Monoclinic PbPdCo2O4 from first principles

PbPdCo2O4 was built from PbPtCo2O4 (P2/m; itself made from PtCoO2 by substitution) by replacing Pt by Pd.

PBEsol: plane-wave DFT (VASP), gave the structure
PET-MAD-S 1.6: machine-learned potential, relaxed for itself
r2SCAN: meta-GGA DFT (VASP), at the PBEsol geometry

Computing times, on virtual CPUs of a shared server
Method | k-points | One run
PBEsol (VASP) | 7×12×6 | 2.1 min on 8 CPUs
r2SCAN (VASP) | 7×12×6 | 6.9 min on 8 CPUs
PET-MAD-S 1.6 | n/a | under 1 s on 1 CPU
One run is the wall time to compute the 8-atom cell from scratch, at fixed geometry with those k-points, plus any analysis of its bands, orbitals and charges, which differs between methods.

The density of states is a broadened average over interpolated bands, and can be 20% or more from the value at the Fermi level itself. The orbitals' densities at the program's own Fermi level add up to more than the PBEsol density of states. Two such values in three are over 10% too low, and some by half. The properties listed below are for a state with no moment on Co.

The crystal is monoclinic (P2/m). Its primitive cell in extended XYZ format, in Å:
8
Lattice="4.8725 0 0.013 0 2.915 0 -1.609 0 6.3501" pbc="T T T"
O 3.257 0 4.06
O 0.006 0 2.303
O 0.839 1.457 4.18
O 2.425 1.457 2.183
Co 1.632 0 3.182
Co -0.805 1.457 3.175
Pd 2.436 1.457 0.007
Pb 0 0 0

Property | Method and value
Formation energy (eV/atom) | PBEsol gives −0.958
Volume per atom (Å³) | PBEsol gives 11.28, PET-MAD-S 1.6 gives 11.38
Bulk modulus (GPa) | PET-MAD-S 1.6 gives 182
Density of states at E_F (states/eV per atom) | PBEsol gives 0.31, r2SCAN gives 0.22

It has no band gap in PBEsol, and the states at the Fermi level are mainly Co d and Pd d.

At 0 K, PET-MAD-S 1.6 finds no imaginary vibration in a supercell of 32 atoms.